Crystal record: Sn2Pb3GeTe6 (P1)

This crystal was modelled from SnGe2Te3 (Cm; itself made from GeTe by substitution) by replacing 75% of the Ge by Pb in an ordered pattern.

How was it computed?
The geometry is from PBEsol (our DFT code, 420 eV cutoff). Single-point runs followed with G0W0@PBEsol (VASP).

Computing times, on virtual CPUs of a shared AMD EPYC server
Method | k-points | One run
PBEsol (our DFT code) | 4×4×4 | 2.5 min on 1 CPU
r2SCAN (our DFT code) | 4×4×4 | 61 s on 2 CPUs
TASK (GPAW) | 4×4×4 | not given
HSEsol (VASP) | 2×2×2 | not given
HSE06 (our DFT code) | 2×2×2 | 1.9 min on 1 CPU
G0W0@PBEsol (VASP) | 2×2×2 | not given
evGW0@r2SCAN (VASP) | 2×2×2 | not given
One run is the wall time to compute the 12-atom cell from scratch, at fixed geometry with those k-points, plus any analysis of its bands, orbitals and charges, which differs between methods. Semilocal runs correct the energies, forces and stresses of HSE06 (our DFT code) for a coarse k-mesh, and a single run's time leaves them out.

The G0W0@PBEsol gap is rough, as its basis and k-mesh aren't fully converged. Spin-orbit coupling is left out of the properties listed below, though the crystal holds Pb and Te.

Where are the atoms?
data_Sn2Pb3GeTe6
_symmetry_space_group_name_H-M 'P1'
_symmetry_Int_Tables_number 1
_cell_length_a 7.716
_cell_length_b 7.737
_cell_length_c 7.74
_cell_angle_alpha 70.46
_cell_angle_beta 80.57
_cell_angle_gamma 60.11
loop_
_atom_site_label
_atom_site_fract_x
_atom_site_fract_y
_atom_site_fract_z
Pb1 0.6645 0.1822 0.826
Pb2 0.6812 0.6746 0.3253
Ge1 0.3435 0.8396 0.818
Pb3 0.3383 0.3415 0.3227
Sn1 0.9946 0.0185 0.323
Sn2 0.0055 0.5105 0.8266
Te1 0.6539 0.9244 0.5947
Te2 0.655 0.4531 0.0667
Te3 0.3197 0.6249 0.5871
Te4 0.3205 0.0938 0.0798
Te5 0.0108 0.7743 0.0732
Te6 0.0125 0.2516 0.5937

What is known of its stability?
The polar vibrations of monochalcogenides of Ge, Sn or Pb are sensitive to the pseudopotential, the basis and, with a narrow gap or none, the k-mesh. Under one functional, two programs can differ on them by tens of cm⁻¹, and even on whether the cell is stable, so a difference between methods needn't come from the functional. At 0 K, PBEsol finds no imaginary vibration at the zone centre. Its PBEsol energy of mixing from SnGe2Te3 and SnPb2Te3 in the Cm structure is +9 meV/atom.

What does the calculation predict?
Method | Band gap (eV) | Formation energy (eV/atom) | Volume per atom (Å³) | Bulk modulus (GPa)
PBEsol | 0.32 | −0.285 | 31.46 | 39
G0W0@PBEsol | 0.50 | n/a | n/a | n/a

In PBEsol the gap is direct in this ordered cell. The self-consistent evGW0@r2SCAN in the program VASP gives a band gap of 0.49 eV. The hybrid HSE06 in our DFT code disagrees on the band gap, giving 0.93 eV. TASK in the program GPAW disagrees on the band gap, giving 0.87 eV.